Orthorhombic Ti3IrSi4 from first principles

The starting structure is that of TiSi (Pnma), with 1/4 of the Ti replaced by Ir in one ordered arrangement.

VASP relaxed the cell in PBE, with PBE PAW potentials (Si, Ti_sv, Ir), a 450 eV cutoff, Gaussian smearing of 0.1 eV. That geometry also served for r2SCAN (Quantum ESPRESSO). A copy was also relaxed with the machine-learned potential PET-OMat-S.

Computing times, on virtual CPUs of a shared server
Method | k-points | One run
PBE (VASP) | 9×3×5 | not given
r2SCAN (Quantum ESPRESSO) | 9×3×5 | 5 min on 12 CPUs
PET-OMat-S | n/a | under 1 s on 1 CPU
One run is the wall time to compute the 16-atom cell from scratch, at fixed geometry with those k-points, plus any analysis of its bands, orbitals and charges, which differs between methods.

The density of states is a broadened average over interpolated bands, and can be 20% or more from the value at the Fermi level itself.

The crystal is orthorhombic (Pmc21). Its primitive cell in extended XYZ format, in Å:
16
Lattice="-3.7982 0 0 0 9.7677 0 0 0 -6.2749" pbc="T T T"
Si -1.899 2.885 -3.33
Si 0 9.309 -2.909
Si 0 0.459 -6.047
Si -1.899 1.911 -0.367
Si -1.899 7.857 -3.504
Si 0 4.336 -2.814
Si 0 5.431 -5.952
Si -1.899 6.882 -0.192
Ti -1.899 0.569 -4.335
Ti 0 3.011 -5.18
Ti -1.899 9.199 -1.198
Ti -1.899 5.375 -4.169
Ti 0 6.757 -2.042
Ti -1.899 4.392 -1.032
Ir 0 1.847 -1.995
Ir 0 7.92 -5.133

Property | PBE | PET-OMat-S | r2SCAN
Formation energy (eV/atom) | −0.631 | −0.635 | n/a
Volume per atom (Å³) | 14.55 | 14.54 | n/a
Bulk modulus (GPa) | n/a | 157 | n/a
Density of states within 0.4 eV of E_F (states/eV per atom) | 0.57 | n/a | 0.52

It has no band gap in PBE, and the states at the Fermi level are mainly Ti d.

At 0 K, PET-OMat-S finds no imaginary vibration in a supercell of 64 atoms.